Relaxed structures: Sr2CaCu2

One point defect at a time was put into Sr2CaCu2: Cu vacancy; B interstitial. The perfect cell has 30 atoms. Its lattice was held, and the atoms relaxed.

Sr2CaCu2 (P4/mbm), relaxed in r2SCAN+D3(BJ)-ATM:
{"group": "P4/mbm", "cell": {"a": 8.051, "c": 4.531}, "sites": [["Ca", "2b", 0, 0, 0.5], ["Cu", "4h", 0.1082, 0.3918, 0.5], ["Sr", "4g", 0.172, 0.672, 0]]}

A neutral Cu vacancy in Sr2CaCu2 (P4/mbm), 30-atom cell, relaxed in r2SCAN:
{"group": "Amm2", "cell": {"a": 13.68, "b": 11.475, "c": 11.475}, "sites": [["Ca", "4d", 0, 0.2418, 0.2461], ["Ca", "8f", 0.3329, 0.2495, 0.7498], ["Cu", "2a", 0, 0, 0.1298], ["Cu", "4c", 0.3309, 0, 0.8917], ["Cu", "4c", 0.3326, 0, 0.1071], ["Cu", "4d", 0, 0.1088, 0.5006], ["Cu", "8f", 0.3342, 0.1081, 0.5001], ["Sr", "2b", 0.5, 0, 0.3277], ["Sr", "2b", 0.5, 0, 0.6717], ["Sr", "4c", 0.169, 0, 0.329], ["Sr", "4c", 0.1691, 0, 0.666], ["Sr", "4e", 0.5, 0.1712, 0.9999], ["Sr", "8f", 0.1665, 0.1709, 0.0001]]}

A neutral Cu vacancy in Sr2CaCu2 (P4/mbm), 30-atom cell, relaxed in PBEsol:
{"group": "Amm2", "cell": {"a": 13.466, "b": 11.27, "c": 11.27}, "sites": [["Ca", "4d", 0, 0.2425, 0.2465], ["Ca", "8f", 0.333, 0.2496, 0.7498], ["Cu", "2a", 0, 0, 0.1289], ["Cu", "4c", 0.3311, 0, 0.8891], ["Cu", "4c", 0.3326, 0, 0.1096], ["Cu", "4d", 0, 0.1112, 0.5005], ["Cu", "8f", 0.334, 0.1107, 0.5], ["Sr", "2b", 0.5, 0, 0.3284], ["Sr", "2b", 0.5, 0, 0.671], ["Sr", "4c", 0.1688, 0, 0.3292], ["Sr", "4c", 0.1692, 0, 0.6659], ["Sr", "4e", 0.5, 0.1707, 0.9997], ["Sr", "8f", 0.1666, 0.171, 0.0003]]}

A neutral Cu vacancy in Sr2CaCu2 (P4/mbm), 30-atom cell, relaxed in r2SCAN+D3(BJ)-ATM:
{"group": "Amm2", "cell": {"a": 13.593, "b": 11.385, "c": 11.385}, "sites": [["Ca", "4d", 0, 0.2426, 0.2465], ["Ca", "8f", 0.3328, 0.2497, 0.7497], ["Cu", "2a", 0, 0, 0.1286], ["Cu", "4c", 0.3311, 0, 0.8909], ["Cu", "4c", 0.3326, 0, 0.1079], ["Cu", "4d", 0, 0.1096, 0.5007], ["Cu", "8f", 0.3341, 0.1089, 0.5001], ["Sr", "2b", 0.5, 0, 0.3275], ["Sr", "2b", 0.5, 0, 0.672], ["Sr", "4c", 0.1688, 0, 0.3288], ["Sr", "4c", 0.169, 0, 0.6668], ["Sr", "4e", 0.5, 0.1715, 0.9998], ["Sr", "8f", 0.166, 0.1709, 0]]}

A neutral B interstitial in Sr2CaCu2 (P4/mbm), 30-atom cell, relaxed in r2SCAN:
{"group": "Amm2", "cell": {"a": 13.68, "b": 11.475, "c": 11.475}, "sites": [["B", "2b", 0.5, 0, 0.1666], ["Ca", "4e", 0.5, 0.2357, 0.2402], ["Ca", "8f", 0.1633, 0.2395, 0.7476], ["Cu", "2b", 0.5, 0, 0.3451], ["Cu", "2b", 0.5, 0, 0.5683], ["Cu", "4c", 0.1632, 0, 0.3924], ["Cu", "4c", 0.1678, 0, 0.6064], ["Cu", "4e", 0.5, 0.1063, 0.0225], ["Cu", "8f", 0.1613, 0.109, 0.9886], ["Sr", "2a", 0, 0, 0.1695], ["Sr", "2a", 0, 0, 0.8251], ["Sr", "4c", 0.3014, 0, 0.1689], ["Sr", "4c", 0.3439, 0, 0.8272], ["Sr", "4d", 0, 0.1712, 0.4957], ["Sr", "8f", 0.3335, 0.1719, 0.4935]]}

A neutral B interstitial in Sr2CaCu2 (P4/mbm), 30-atom cell, relaxed in PBEsol:
{"group": "Amm2", "cell": {"a": 13.466, "b": 11.27, "c": 11.27}, "sites": [["B", "2b", 0.5, 0, 0.1663], ["Ca", "4e", 0.5, 0.238, 0.2408], ["Ca", "8f", 0.1631, 0.2415, 0.7472], ["Cu", "2b", 0.5, 0, 0.3477], ["Cu", "2b", 0.5, 0, 0.5746], ["Cu", "4c", 0.1628, 0, 0.3901], ["Cu", "4c", 0.1677, 0, 0.609], ["Cu", "4e", 0.5, 0.1086, 0.0199], ["Cu", "8f", 0.1611, 0.1118, 0.9888], ["Sr", "2a", 0, 0, 0.1678], ["Sr", "2a", 0, 0, 0.8244], ["Sr", "4c", 0.3019, 0, 0.1679], ["Sr", "4c", 0.3421, 0, 0.8269], ["Sr", "4d", 0, 0.1706, 0.4957], ["Sr", "8f", 0.333, 0.1714, 0.4936]]}

A neutral B interstitial in Sr2CaCu2 (P4/mbm), 30-atom cell, relaxed in r2SCAN+D3(BJ)-ATM:
{"group": "Amm2", "cell": {"a": 13.593, "b": 11.385, "c": 11.385}, "sites": [["B", "2b", 0.5, 0, 0.166], ["Ca", "4e", 0.5, 0.237, 0.2405], ["Ca", "8f", 0.1633, 0.24, 0.7474], ["Cu", "2b", 0.5, 0, 0.3458], ["Cu", "2b", 0.5, 0, 0.571], ["Cu", "4c", 0.1632, 0, 0.3919], ["Cu", "4c", 0.168, 0, 0.6073], ["Cu", "4e", 0.5, 0.1074, 0.0209], ["Cu", "8f", 0.1613, 0.1098, 0.9888], ["Sr", "2a", 0, 0, 0.1698], ["Sr", "2a", 0, 0, 0.8246], ["Sr", "4c", 0.3014, 0, 0.169], ["Sr", "4c", 0.3439, 0, 0.8267], ["Sr", "4d", 0, 0.1715, 0.4958], ["Sr", "8f", 0.3337, 0.1722, 0.4934]]}
